Relaxed structures: Hf2TaNbC4

One point defect at a time was put into Hf2TaNbC4: Hf vacancy; N interstitial. The perfect cell has 32 atoms. Its lattice was held, and the atoms relaxed.

Hf2TaNbC4 (I4/mmm), relaxed in r2SCAN:
{"group": "I4/mmm", "cell": {"a": 4.555, "c": 9.074}, "sites": [["C", "4c", 0, 0.5, 0], ["C", "4e", 0, 0, 0.2473], ["Hf", "4d", 0, 0.5, 0.25], ["Nb", "2b", 0, 0, 0.5], ["Ta", "2a", 0, 0, 0]]}

Hf2TaNbC4 (I4/mmm), relaxed in PBEsol:
{"group": "I4/mmm", "cell": {"a": 4.525, "c": 9.017}, "sites": [["C", "4c", 0, 0.5, 0], ["C", "4e", 0, 0, 0.2479], ["Hf", "4d", 0, 0.5, 0.25], ["Nb", "2b", 0, 0, 0.5], ["Ta", "2a", 0, 0, 0]]}

A neutral Hf vacancy in Hf2TaNbC4 (I4/mmm), 32-atom cell, relaxed in r2SCAN:
{"group": "I-42m", "cell": {"a": 6.442, "c": 18.148}, "sites": [["C", "4e", 0, 0, 0.124], ["C", "4e", 0, 0, 0.3739], ["C", "8h", 0, 0.5, 0.1237], ["C", "8i", 0.2459, 0.2459, 0.9995], ["C", "8i", 0.25, 0.25, 0.7513], ["Hf", "2a", 0, 0, 0], ["Hf", "4c", 0, 0.5, 0], ["Hf", "4d", 0, 0.5, 0.25], ["Hf", "4e", 0, 0, 0.2468], ["Nb", "8i", 0.2437, 0.2437, 0.6204], ["Ta", "8i", 0.2444, 0.2444, 0.3789]]}

A neutral Hf vacancy in Hf2TaNbC4 (I4/mmm), 32-atom cell, relaxed in PBEsol:
{"group": "I-42m", "cell": {"a": 6.399, "c": 18.033}, "sites": [["C", "4e", 0, 0, 0.1242], ["C", "4e", 0, 0, 0.3744], ["C", "8h", 0, 0.5, 0.124], ["C", "8i", 0.2469, 0.2469, 0.9996], ["C", "8i", 0.25, 0.25, 0.751], ["Hf", "2a", 0, 0, 0], ["Hf", "4c", 0, 0.5, 0], ["Hf", "4d", 0, 0.5, 0.25], ["Hf", "4e", 0, 0, 0.2471], ["Nb", "8i", 0.2445, 0.2445, 0.6213], ["Ta", "8i", 0.2451, 0.2451, 0.3783]]}

A neutral N interstitial in Hf2TaNbC4 (I4/mmm), 32-atom cell, relaxed in r2SCAN:
{"group": "I4mm", "cell": {"a": 6.442, "c": 18.148}, "sites": [["C", "2a", 0, 0, 0.1301], ["C", "2a", 0, 0, 0.376], ["C", "2a", 0, 0, 0.6185], ["C", "2a", 0, 0, 0.842], ["C", "4b", 0, 0.5, 0.1265], ["C", "4b", 0, 0.5, 0.3732], ["C", "8c", 0.2456, 0.2456, 0.2483], ["C", "8c", 0.2478, 0.2478, 0.5013], ["Hf", "8c", 0.2482, 0.2482, 0.3743], ["Hf", "8c", 0.2488, 0.2488, 0.6252], ["N", "2a", 0, 0, 0.9111], ["Nb", "2a", 0, 0, 0.2493], ["Nb", "2a", 0, 0, 0.7386], ["Nb", "4b", 0, 0.5, 0.0023], ["Ta", "2a", 0, 0, 0.0156], ["Ta", "2a", 0, 0, 0.5005], ["Ta", "4b", 0, 0.5, 0.2472]]}

A neutral N interstitial in Hf2TaNbC4 (I4/mmm), 32-atom cell, relaxed in PBEsol:
{"group": "I4mm", "cell": {"a": 6.399, "c": 18.033}, "sites": [["C", "2a", 0, 0, 0.131], ["C", "2a", 0, 0, 0.3757], ["C", "2a", 0, 0, 0.6182], ["C", "2a", 0, 0, 0.8416], ["C", "4b", 0, 0.5, 0.1261], ["C", "4b", 0, 0.5, 0.3735], ["C", "8c", 0.2463, 0.2463, 0.2484], ["C", "8c", 0.2483, 0.2483, 0.5013], ["Hf", "8c", 0.2483, 0.2483, 0.3744], ["Hf", "8c", 0.249, 0.249, 0.6252], ["N", "2a", 0, 0, 0.9111], ["Nb", "2a", 0, 0, 0.2502], ["Nb", "2a", 0, 0, 0.7373], ["Nb", "4b", 0, 0.5, 0.0018], ["Ta", "2a", 0, 0, 0.0161], ["Ta", "2a", 0, 0, 0.4998], ["Ta", "4b", 0, 0.5, 0.2478]]}
